Relaxed structures: HfZrSn2As2

The Zr and Hf atoms of HfZrSn2As2 were arranged in different patterns on the sites that they share. All patterns used one cell of 24 atoms with 8 of these sites, and the atoms and the lattice relaxed.

HfZrSn2As2 (P4mm), relaxed in r2SCAN (VASP):
{"group": "P4mm", "cell": {"a": 3.911, "c": 8.464}, "sites": [["As", "1a", 0, 0, 0.6491], ["As", "1b", 0.5, 0.5, 0.8946], ["Hf", "1a", 0, 0, 0.9765], ["Sn", "2c", 0, 0.5, 0.2686], ["Zr", "1b", 0.5, 0.5, 0.5608]]}

HfZrSn2As2 (P4mm), relaxed in PBEsol (VASP):
{"group": "P4mm", "cell": {"a": 3.884, "c": 8.344}, "sites": [["As", "1a", 0, 0, 0.6477], ["As", "1b", 0.5, 0.5, 0.8951], ["Hf", "1a", 0, 0, 0.979], ["Sn", "2c", 0, 0.5, 0.2689], ["Zr", "1b", 0.5, 0.5, 0.5587]]}

HfZrSn2As2 (Pmma), relaxed in r2SCAN (VASP):
{"group": "Pmma", "cell": {"a": 5.532, "b": 5.531, "c": 8.464}, "sites": [["As", "2e", 0.25, 0, 0.6251], ["As", "2f", 0.25, 0.5, 0.3796], ["Hf", "2f", 0.25, 0.5, 0.7059], ["Sn", "4g", 0, 0.2505, 0], ["Zr", "2e", 0.25, 0, 0.2905]]}

HfZrSn2As2 (Pmma), relaxed in PBEsol (VASP):
{"group": "Pmma", "cell": {"a": 5.493, "b": 5.491, "c": 8.351}, "sites": [["As", "2e", 0.25, 0, 0.6252], ["As", "2f", 0.25, 0.5, 0.3785], ["Hf", "2f", 0.25, 0.5, 0.7085], ["Sn", "4g", 0, 0.2504, 0], ["Zr", "2e", 0.25, 0, 0.2887]]}

HfZrSn2As2 (Ima2), relaxed in PBEsol (VASP):
{"group": "Ima2", "cell": {"a": 7.768, "b": 7.767, "c": 16.699}, "sites": [["As", "4a", 0, 0, 0.1974], ["As", "4a", 0, 0, 0.695], ["As", "4b", 0.25, 0.2473, 0.5719], ["As", "4b", 0.25, 0.7472, 0.0737], ["Hf", "4a", 0, 0, 0.5296], ["Hf", "4b", 0.25, 0.7488, 0.7387], ["Sn", "4b", 0.25, 0.5002, 0.885], ["Sn", "4b", 0.25, 0.5003, 0.3842], ["Sn", "8c", 0.0002, 0.7498, 0.3844], ["Zr", "4a", 0, 0, 0.0294], ["Zr", "4b", 0.25, 0.2493, 0.2402]]}

HfZrSn2As2 (I-4m2), relaxed in PBEsol (VASP):
{"group": "I-4m2", "cell": {"a": 7.768, "c": 16.696}, "sites": [["As", "8i", 0, 0.2472, 0.8129], ["As", "8i", 0, 0.2526, 0.3105], ["Hf", "8i", 0, 0.2491, 0.1451], ["Sn", "2a", 0, 0, 0], ["Sn", "2b", 0, 0, 0.5], ["Sn", "4f", 0, 0.5, 0.0008], ["Sn", "8g", 0.2498, 0.2498, 0.5], ["Zr", "8i", 0, 0.251, 0.6449]]}
